Computed properties of HgSiSb2 (P4/mmm)

This crystal was built from ZnSiBi2 (P4/mmm; itself made from TlBi by substitution) by replacing Bi by Sb, then replacing Zn by Cu, then replacing Cu by Hg.

Structure relaxed by PBEsol in the program GPAW. Relaxed separately: the machine-learned potential MACE-MPA-0.

Computing times, on virtual CPUs of a shared server
Method | k-points | One run
PBEsol (GPAW) | 11×11×5 | 94 s on 2 CPUs
rSCAN (VASP) | 11×11×5 | not given
MACE-MPA-0 | n/a | under 1 s on 1 CPU
One run is the wall time to compute the 4-atom cell from scratch, at fixed geometry with those k-points, plus any analysis of its bands, orbitals and charges, which differs between methods.

A machine-learned potential finds that this structure, once disturbed, distorts and gains at least 161 meV per atom. The density of states is a broadened average over interpolated bands, and can be 20% or more from the value at the Fermi level itself. The Fermi velocity is from interpolated bands, which at times puts it 10 to 20% too low.

The crystal is tetragonal (P4/mmm). Its primitive cell in JSON:
{"lattice_angstrom": [[3.4697, 0.0, 0.0], [0.0, 3.4697, 0.0], [0.0, 0.0, 7.783]], "species": ["Si", "Hg", "Sb", "Sb"], "fractional": [[0.0, 0.0, 0.0], [0.0, 0.0, 0.5], [0.5, 0.5, 0.2021], [0.5, 0.5, 0.7979]]}

At 0 K, MACE-MPA-0 finds a vibration that is very soft or unstable. In PBEsol it is unstable against its elements.

Property | PBEsol | MACE-MPA-0
Formation energy (eV/atom) | 0.247 | 0.279
Volume per atom (Å³) | 23.42 | 27.73
Density of states at E_F (states/eV per atom) | 0.42 | n/a
Mean Fermi velocity (10⁵ m/s) | 9.5 | n/a

It has no band gap in PBEsol.